Relaxed structures: Mn4Se3Te

A uniaxial stress strained a sheet of Mn4Se3Te along a shortest lattice vector. Positive strain is tensile. The atoms and the rest of the lattice relaxed, so that the only stress is the imposed one.

A sheet of Mn4Se3Te, spin-polarized, relaxed in PBEsol (VASP):
8
Lattice="3.6298 0 0 0 6.998 0 0 0 16.3437" pbc="T T F"
Se 0 1.755 6.514
Se 0 5.243 6.514
Mn 1.815 1.736 8.027
Mn 1.815 5.262 8.027
Mn 0 0 8.073
Mn 0 3.499 8.083
Se 1.815 0 9.589
Te 1.815 3.499 9.84

A sheet of Mn4Se3Te, -0.75% uniaxial strain along a shortest lattice vector, spin-polarized, relaxed in PBEsol (VASP):
8
Lattice="3.6039 0 0 0 7.0437 0 0 0 16.3437" pbc="T T F"
Se 0 1.766 6.513
Se 0 5.277 6.513
Mn 1.802 1.747 8.037
Mn 1.802 5.296 8.037
Mn 0 0 8.064
Mn 0 3.522 8.074
Se 1.802 0 9.591
Te 1.802 3.522 9.841

A sheet of Mn4Se3Te, +0.75% uniaxial strain along a shortest lattice vector, spin-polarized, relaxed in PBEsol (VASP):
8
Lattice="3.6584 0 0 0 6.9523 0 0 0 16.3437" pbc="T T F"
Se 0 1.743 6.516
Se 0 5.209 6.516
Mn 1.829 1.726 8.018
Mn 1.829 5.227 8.018
Mn 0 0 8.083
Mn 0 3.476 8.091
Se 1.829 0 9.588
Te 1.829 3.476 9.838

A sheet of Mn4Se3Te, +1.5% uniaxial strain along a shortest lattice vector, spin-polarized, relaxed in PBEsol (VASP):
8
Lattice="3.6856 0 0 0 6.9114 0 0 0 16.3437" pbc="T T F"
Se 0 1.732 6.518
Se 0 5.179 6.518
Mn 1.843 1.716 8.009
Mn 1.843 5.195 8.009
Mn 0 0 8.092
Mn 0 3.456 8.098
Se 1.843 0 9.585
Te 1.843 3.456 9.837

A sheet of Mn4Se3Te, +1.5% uniaxial strain along a shortest lattice vector, other dimensions held, spin-polarized, relaxed in PBEsol (VASP):
8
Lattice="3.6856 0 0 0 6.996 0 0 0 16.3437" pbc="T T F"
Se 0 1.753 6.528
Se 0 5.243 6.528
Mn 1.843 1.734 8.016
Mn 1.843 5.262 8.016
Mn 0 0 8.087
Mn 0 3.498 8.091
Se 1.843 0 9.578
Te 1.843 3.498 9.826
